Monoclinic In8N5Sb3 from first principles

This crystal was modelled from In8P5Sb3 (Pm; itself made from InP by substitution) by replacing P by N.

How was it computed?
PBE: plane-wave DFT (VASP), gave the structure
PET-MAD-S 1.6: machine-learned potential, relaxed for itself

Computing times, on virtual CPUs of a shared server
Method | k-points | One run
PBE (VASP) | 4×8×3 | 4.3 min on 12 CPUs
PET-MAD-S 1.6 | n/a | under 1 s on 1 CPU
One run is the wall time to compute the 16-atom cell from scratch, at fixed geometry with those k-points, plus any analysis of its bands, orbitals and charges, which differs between methods.

An atom moved by 1.2 Å as the cell relaxed, so its bonds may not be those that it was built with. The density of states is a broadened average over interpolated bands, and can be 20% or more from the value at the Fermi level itself.

Where are the atoms?
The crystal is monoclinic (Pm). Its primitive cell in POSCAR format:
In8N5Sb3
1.0
8.8147 0 -0.3458
0 3.7172 0
-0.4851 0 11.6368
N In Sb
5 8 3
Direct
0.3223 0 0.3737
0.0983 0.5 0.5536
0.4871 0.5 0.6317
0.6607 0 0.8935
0.4988 0.5 0.1384
0.9082 0 0.9539
0.4892 0 0.0315
0.7232 0.5 0.2353
0.3304 0.5 0.2723
0.4983 0 0.5257
0.1066 0 0.4668
0.255 0.5 0.6968
0.6251 0.5 0.7932
0.7751 0 0.4174
0.2135 0 0.8774
0.0084 0.5 0.1387

What does the calculation predict?
Formation energy (eV/atom): PBE gives 0.275, PET-MAD-S 1.6 gives 0.136
Volume per atom (Å³): PBE gives 23.79, PET-MAD-S 1.6 gives 22.81
Bulk modulus (GPa): PET-MAD-S 1.6 gives 55
Density of states within 0.4 eV of E_F (states/eV per atom): PBE gives 0.22

It has no band gap in PBE.

What is known of its stability?
At 0 K, PET-MAD-S 1.6 finds it unstable, with imaginary vibration in a supercell of 32 atoms (down to 36i cm⁻¹). In PBE it is unstable against its elements.